Monoclinic LiZr3O6 from first principles

LiZr3O6 was built from LiTi3O6 (Cm) by replacing Ti by Zr.

We optimised the atoms and lattice with plane-wave r2SCAN in VASP, keeping the symmetry. For comparison we relaxed it with the machine-learned potential MACE-MPA-0.

Computing times, on virtual CPUs of a shared Intel Xeon server
Method | k-points | One run
r2SCAN (VASP) | 11×7×11 | 2.9 min on 8 CPUs
MS-B86bl (VASP) | 11×7×11 | 5.8 min on 4 CPUs
MACE-MPA-0 | n/a | under 1 s on 1 CPU
One run is the wall time to compute the 10-atom cell from scratch, at fixed geometry with those k-points, plus any analysis of its bands, orbitals and charges, which differs between methods.

The density of states is a broadened average over interpolated bands, and can be 20% or more from the value at the Fermi level itself.

data_LiZr3O6
_symmetry_space_group_name_H-M 'Cm'
_symmetry_Int_Tables_number 8
_cell_length_a 15.199
_cell_length_b 3.188
_cell_length_c 5.193
_cell_angle_alpha 90
_cell_angle_beta 91.39
_cell_angle_gamma 90
loop_
_atom_site_label
_atom_site_fract_x
_atom_site_fract_y
_atom_site_fract_z
Li1 0.0084 0 0.9967
O1 0.0101 0 0.6344
O2 0.2235 0 0.1445
O3 0.3493 0 0.7408
O4 0.5541 0 0.2227
O5 0.6859 0 0.6511
O6 0.8924 0 0.2079
Zr1 0.1315 0 0.4278
Zr2 0.4364 0 0.4496
Zr3 0.7826 0 0.9357

Property | Method and value
Formation energy (eV/atom) | r2SCAN gives −3.371, MACE-MPA-0 gives −3.175
Volume per atom (Å³) | r2SCAN gives 12.58, MACE-MPA-0 gives 12.90
Bulk modulus (GPa) | MACE-MPA-0 gives 125
Density of states at E_F (states/eV per atom) | r2SCAN gives 0.36

It has no band gap in r2SCAN, and the states at the Fermi level are mainly Zr d.

At 0 K, MACE-MPA-0 finds it unstable, with imaginary vibration in a supercell of 80 atoms (down to 157i cm⁻¹).